Pb3Zn2Se5 (C2/m)

This crystal was modelled from Pb3Zn2S5 (C2/m; itself made from PbS by substitution) by replacing S by Se.

Method
Structure relaxed by PBEsol in our DFT code. Also run on that structure: the hybrid HSE06 (VASP). Relaxed separately: r2SCAN (our DFT code).

Computing times, on virtual CPUs of a shared AMD EPYC server
Method | k-points | One run
PBEsol (our DFT code) | 6×6×6 | 93 s on 1 CPU
r2SCAN (our DFT code) | 6×6×6 | 61 s on 2 CPUs
HSE06 (VASP) | 3×3×3 | not given
One run is the wall time to compute the 10-atom cell from scratch, at fixed geometry with those k-points, plus any analysis of its bands, orbitals and charges, which differs between methods.

Spin-orbit coupling is left out of the properties listed below, though the crystal holds Pb.

Structure
The crystal is monoclinic (C2/m). Its primitive cell in POSCAR format:
Pb3Zn2Se5
1.0
0 -4.2299 0
-7.7174 2.115 0.2751
-1.7451 2.115 -8.0838
Se Zn Pb
5 2 3
Direct
0.9473 0.7444 0.1502
0.0527 0.2556 0.8498
0.2612 0.8377 0.6846
0.5 0.5 0.5
0.7388 0.1623 0.3154
0.9247 0.2903 0.5591
0.0753 0.7097 0.4409
0.2919 0.4053 0.1785
0.5 0 0
0.7081 0.5947 0.8215

Zn has 4 Se at 2.37 to 2.66 Å; Pb has 6 Se at 2.88 to 3.34 Å.

Properties
Property | Method and value
Band gap (eV) | PBEsol gives 0.02, HSE06 gives 0.62, r2SCAN gives 0.54
Formation energy (eV/atom) | PBEsol gives −0.430, r2SCAN gives −0.586
Volume per atom (Å³) | PBEsol gives 26.59, r2SCAN gives 28.15
Bulk modulus (GPa) | PBEsol gives 19
Harmonic-mean electron mass (m_e) | r2SCAN gives 0.171
Harmonic-mean hole mass (m_e) | r2SCAN gives 0.25
Shear modulus (GPa) | PBEsol gives 10
Debye temperature from elasticity (K) | PBEsol gives 129

The PBEsol gap is so narrow that the bands may be crossed or inverted. The machine-learned potential PET-OMAD-S has no result, as it relaxes the crystal to another structure.

Stability
At 0 K, PBEsol finds no imaginary vibration at the zone centre.